Relaxed structures: Ga3AlB2N6

Hydrostatic pressure was applied to Ga3AlB2N6. The atoms and the lattice relaxed at each pressure.

Ga3AlB2N6 (Cm), unstable to distortion according to a learned potential, relaxed in r2SCAN+D3(BJ) (VASP) (doubtful: the result may have an error that comes from the set-up or the analysis):
{"group": "Cm", "cell": {"a": 14.384, "b": 2.881, "c": 10.048, "beta": 133.1}, "sites": [["Al", "2a", 0.0487, 0, 0.1714], ["B", "2a", 0.0805, 0.5, 0.7435], ["B", "2a", 0.2186, 0, 0.711], ["Ga", "2a", 0.2484, 0.5, 0.2346], ["Ga", "2a", 0.4258, 0.5, 0.785], ["Ga", "2a", 0.4956, 0, 0.3921], ["N", "2a", 0.0296, 0, 0.3228], ["N", "2a", 0.0469, 0, 0.7649], ["N", "2a", 0.0728, 0.5, 0.0919], ["N", "2a", 0.1589, 0.5, 0.6974], ["N", "2a", 0.3263, 0, 0.7369], ["N", "2a", 0.3478, 0, 0.3484]]}

Ga3AlB2N6 (Cm), unstable to distortion according to a learned potential, relaxed in rev-vdW-DF2 (VASP) (doubtful: the result may have an error that comes from the set-up or the analysis):
{"group": "Cm", "cell": {"a": 14.476, "b": 2.898, "c": 10.108, "beta": 133.05}, "sites": [["Al", "2a", 0.0489, 0, 0.1711], ["B", "2a", 0.0796, 0.5, 0.7427], ["B", "2a", 0.2189, 0, 0.7136], ["Ga", "2a", 0.249, 0.5, 0.2352], ["Ga", "2a", 0.4231, 0.5, 0.7802], ["Ga", "2a", 0.4949, 0, 0.3897], ["N", "2a", 0.032, 0, 0.3254], ["N", "2a", 0.0449, 0, 0.7618], ["N", "2a", 0.074, 0.5, 0.093], ["N", "2a", 0.1605, 0.5, 0.7013], ["N", "2a", 0.3258, 0, 0.7374], ["N", "2a", 0.3485, 0, 0.3488]]}

Ga3AlB2N6 (Cm), unstable to distortion according to a learned potential, relaxed in LDA (CP2K) (doubtful: the result may have an error that comes from the set-up or the analysis):
{"group": "Cm", "cell": {"a": 14.312, "b": 2.864, "c": 10.003, "beta": 132.86}, "sites": [["Al", "2a", 0.0522, 0, 0.1724], ["B", "2a", 0.0736, 0.5, 0.7382], ["B", "2a", 0.2155, 0, 0.7134], ["Ga", "2a", 0.0005, 0.5, 0.3941], ["Ga", "2a", 0.2493, 0.5, 0.2294], ["Ga", "2a", 0.4248, 0.5, 0.7904], ["N", "2a", 0.0397, 0, 0.3308], ["N", "2a", 0.04, 0, 0.7585], ["N", "2a", 0.0741, 0.5, 0.0896], ["N", "2a", 0.1551, 0.5, 0.6964], ["N", "2a", 0.3263, 0, 0.7461], ["N", "2a", 0.349, 0, 0.3406]]}

Ga3AlB2N6 (Cm), at 2.5 GPa, relaxed in r2SCAN+D3(BJ) (VASP) (doubtful: the result may have an error that comes from the set-up or the analysis):
{"group": "Cm", "cell": {"a": 13.228, "b": 2.863, "c": 9.509, "beta": 131.18}, "sites": [["Al", "2a", 0.025, 0, 0.8959], ["B", "2a", 0.1171, 0.5, 0.4546], ["B", "2a", 0.2313, 0, 0.7614], ["Ga", "2a", 0.2481, 0.5, 0.2279], ["Ga", "2a", 0.4283, 0.5, 0.1103], ["Ga", "2a", 0.4741, 0, 0.5656], ["N", "2a", 0.0665, 0.5, 0.0346], ["N", "2a", 0.0863, 0, 0.3661], ["N", "2a", 0.1799, 0.5, 0.6541], ["N", "2a", 0.3227, 0, 0.9551], ["N", "2a", 0.3575, 0, 0.3047], ["N", "2a", 0.463, 0.5, 0.6698]]}

Ga3AlB2N6 (Cm), at 2.5 GPa, relaxed in rev-vdW-DF2 (VASP) (doubtful: the result may have an error that comes from the set-up or the analysis):
{"group": "Cm", "cell": {"a": 13.31, "b": 2.878, "c": 9.547, "beta": 131.06}, "sites": [["Al", "2a", 0.0249, 0, 0.8966], ["B", "2a", 0.1162, 0.5, 0.4541], ["B", "2a", 0.2319, 0, 0.7605], ["Ga", "2a", 0.2483, 0.5, 0.2283], ["Ga", "2a", 0.4275, 0.5, 0.1102], ["Ga", "2a", 0.4741, 0, 0.5656], ["N", "2a", 0.0671, 0.5, 0.036], ["N", "2a", 0.0846, 0, 0.3659], ["N", "2a", 0.1813, 0.5, 0.6542], ["N", "2a", 0.3232, 0, 0.9541], ["N", "2a", 0.3577, 0, 0.3046], ["N", "2a", 0.4632, 0.5, 0.6698]]}

Ga3AlB2N6 (Cm), at 2.5 GPa, relaxed in LDA (CP2K) (doubtful: the result may have an error that comes from the set-up or the analysis):
{"group": "Cm", "cell": {"a": 13.255, "b": 2.848, "c": 9.462, "beta": 131.07}, "sites": [["Al", "2a", 0.0276, 0, 0.9017], ["B", "2a", 0.1104, 0.5, 0.4482], ["B", "2a", 0.229, 0, 0.7555], ["Ga", "2a", 0.2489, 0.5, 0.2314], ["Ga", "2a", 0.43, 0.5, 0.1031], ["Ga", "2a", 0.4777, 0, 0.5699], ["N", "2a", 0.067, 0.5, 0.0406], ["N", "2a", 0.0799, 0, 0.3613], ["N", "2a", 0.1772, 0.5, 0.6499], ["N", "2a", 0.3236, 0, 0.9498], ["N", "2a", 0.3571, 0, 0.3091], ["N", "2a", 0.4716, 0.5, 0.6796]]}
